Relaxed structures: In2Ga3AlP6

The amount of Si in In2Ga3AlP6 was varied, by putting it in place of one P atom (site 6 of 6) in cells of 24 and 12 atoms. In each cell the atoms and the lattice relaxed.

In2Ga3AlP6 (Cm), relaxed in PBEsol (VASP):
{"group": "Cm", "cell": {"a": 20.491, "b": 3.938, "c": 6.493, "beta": 90.04}, "sites": [["Al", "2a", 0.1094, 0, 0.4976], ["Ga", "2a", 0.0556, 0.5, 0.9985], ["Ga", "2a", 0.2779, 0.5, 0.501], ["Ga", "2a", 0.4465, 0, 0.4994], ["In", "2a", 0.2189, 0, 0.0021], ["In", "2a", 0.3914, 0.5, 0.0037], ["P", "2a", 0.0559, 0.5, 0.3672], ["P", "2a", 0.1043, 0, 0.8659], ["P", "2a", 0.2216, 0, 0.392], ["P", "2a", 0.2782, 0.5, 0.8615], ["P", "2a", 0.3894, 0.5, 0.3928], ["P", "2a", 0.4508, 0, 0.8625]]}

Si substituting for P (site 6 of 6) in In2Ga3AlP6 (Cm), 8.33% Si, relaxed in PBEsol (VASP):
24
Lattice="-0.0018 -3.9181 6.5417 0.0012 -3.9194 -6.5425 10.2841 1.9602 -0.0022" pbc="T T T"
P 2.156 -3.932 -5.651
Al 2.268 -3.933 -3.268
Ga 5.706 -1.966 -3.283
Ga 9.177 -3.917 -3.237
P 4.562 -3.933 -2.566
P 7.978 -1.952 -2.579
P 1.144 -5.878 -2.384
Si 1.126 -1.957 -2.385
Ga 1.146 -5.878 0.024
In 8.046 -5.899 -0.045
In 4.491 -3.918 -0.032
Ga 1.13 -1.961 -0.006
In 8.048 -1.94 -0.05
In 4.489 0.003 -0.035
P 5.727 -5.877 0.909
P 2.156 -3.907 0.894
P 9.254 -3.918 0.882
P 5.73 -1.955 0.905
P 9.28 -0.001 0.948
Al 2.277 -3.904 3.278
Ga 9.192 -3.925 3.254
Ga 5.741 -1.948 3.255
P 4.577 -3.898 3.971
P 8 -1.971 3.968

Si substituting for P (site 6 of 6) in In2Ga3AlP6 (Cm), 16.7% Si, relaxed in PBEsol (VASP):
12
Lattice="0 3.8777 0 -0.0036 0 6.585 10.3995 -1.9388 -0.0057" pbc="T T T"
Ga 1.136 1.939 0.032
P 2.198 0 0.896
P 9.37 0 0.934
P 5.806 1.939 0.91
Al 2.37 0 3.264
Ga 9.261 0 3.306
Ga 5.797 1.939 3.266
P 4.64 0 4
P 8.049 1.939 3.988
Si 1.098 1.939 4.212
In 4.528 0 6.54
In 8.122 1.939 6.521
